Relaxed structures: Mo3Rh2Cu3

In Mo3Rh2Cu3, every Rh atom was replaced by Ru, Ag or Ir. Each began in the structure of Mo3Rh2Cu3, and the atoms and the lattice relaxed within its symmetry.

Mo3Ag2Cu3 (Amm2), held on the lattice of Mo3Rh2Cu3, relaxed in PBEsol:
{"group": "Amm2", "cell": {"a": 4.258, "b": 5.485, "c": 9.306}, "sites": [["Ag", "2a", 0, 0, 0.6768], ["Ag", "2b", 0.5, 0, 0.3432], ["Cu", "2b", 0.5, 0, 0.834], ["Cu", "4d", 0, 0.2462, 0.4146], ["Mo", "2a", 0, 0, 0.1546], ["Mo", "4e", 0.5, 0.2301, 0.0811]]}
